Au4Cd3Sn3 (P2/m)

This crystal was derived from Pt4Cd3Sn3 (P2/m; itself made from Al3Ni2 by substitution) by replacing Pt by Au.

How was it computed?
Structure relaxed by PBEsol in a DFT program. Relaxed separately: the machine-learned potential SevenNet-l3i5 and r2SCAN.

Computing times, on virtual CPUs of a shared Intel Xeon (Granite Rapids) server
Method | k-points | One run
PBEsol | 6×8×4 | 3.3 min on 2 CPUs
r2SCAN | 6×8×4 | 1.9 min on 2 CPUs
SevenNet-l3i5 | n/a | under 1 s on 1 CPU
One run is the wall time to compute the 10-atom cell from scratch, at fixed geometry with those k-points, plus any analysis of its bands, orbitals and charges, which differs between methods.

The density of states is a broadened average over interpolated bands, and can be 20% or more from the value at the Fermi level itself.

Where are the atoms?
The crystal is monoclinic (P2/m). Its primitive cell in extended XYZ format, in Å:
10
Lattice="6.0045 0 -0.0654 0 4.5407 0 -0.0873 0 8.126" pbc="T T T"
Cd 0 0 0
Cd 3.891 2.27 6.855
Cd 2.026 2.27 1.206
Sn 1.97 0 5.446
Sn -0.044 2.27 4.063
Sn 3.948 0 2.614
Au 4.742 0 5.387
Au 1.003 2.27 6.74
Au 4.914 2.27 1.32
Au 1.175 0 2.673

What is known of its stability?
At 0 K, SevenNet-l3i5 finds a vibration that is very soft or unstable.

What does the calculation predict?
Property | PBEsol | SevenNet-l3i5 | r2SCAN
Formation energy (eV/atom) | −0.132 | −0.155 | −0.105
Volume per atom (Å³) | 22.15 | 24.01 | 22.85
Bulk modulus (GPa) | n/a | 49 | n/a
Density of states at E_F (states/eV per atom) | 0.37 | n/a | 0.36

It has no band gap in PBEsol.